Crystal record: K4AgCl5 (I4)

The starting structure is a calculated one from the Alexandria database (agm003655144).

Method
Our DFT code relaxed the cell in HSE06, with our DFT code's soft PAW datasets, plane waves to 420 eV, Gaussian smearing of 0.02 eV. A copy was also relaxed with r2SCAN (our DFT code) and the machine-learned potential PET-MAD-S 1.6.

Computing times, on virtual CPUs of a shared AMD EPYC server
Method | k-points | One run
HSE06 (our DFT code) | 5×5×5 | 2 min on 6 CPUs
HSE06 (VASP) | 3×3×3 | not given
r2SCAN (our DFT code) | 5×5×5 | 78 s on 1 CPU
r2SCAN+D4 (our DFT code) | 5×5×5 | 68 s on 1 CPU
N12-SX (VASP) | 3×3×3 | not given
PET-MAD-S 1.6 | n/a | under 1 s on 1 CPU
One run is the wall time to compute the 10-atom cell from scratch, at fixed geometry with those k-points, plus any analysis of its bands, orbitals and charges, which differs between methods. Semilocal runs correct the energies, forces and stresses of HSE06 (VASP) for a coarse k-mesh, and a single run's time leaves them out.

Structure
data_K4AgCl5
_symmetry_space_group_name_H-M 'I4'
_symmetry_Int_Tables_number 79
_cell_length_a 9.736
_cell_length_b 9.736
_cell_length_c 6.317
_cell_angle_alpha 90
_cell_angle_beta 90
_cell_angle_gamma 90
loop_
_atom_site_label
_atom_site_fract_x
_atom_site_fract_y
_atom_site_fract_z
Cl1 0 0 0.0296
Cl2 0.4096 0.22 0.0015
K1 0.4028 0.2027 0.4998
Ag1 0 0 0.4543

K has 6 Cl at 3.05 to 3.28 Å; Ag has 5 Cl at 2.68 to 2.88 Å.

Properties
Band gap (eV): HSE06 gives 4.62, r2SCAN gives 3.67
Formation energy (eV/atom): HSE06 gives −1.771, r2SCAN gives −1.895, PET-MAD-S 1.6 gives −1.918
Volume per atom (Å³): HSE06 gives 29.94, r2SCAN gives 29.01, PET-MAD-S 1.6 gives 29.00
Bulk modulus (GPa): PET-MAD-S 1.6 gives 21
Harmonic-mean electron mass (m_e): r2SCAN gives 0.506
Shear modulus (GPa): PET-MAD-S 1.6 gives 10

In HSE06 the gap is indirect; the conduction edge is mainly Ag s and Cl s. HLE16 in the program VASP disagrees on the harmonic-mean electron mass, giving 0.868 m_e.

Stability
At 0 K, PBEsol in our DFT code finds no imaginary vibration at the zone centre.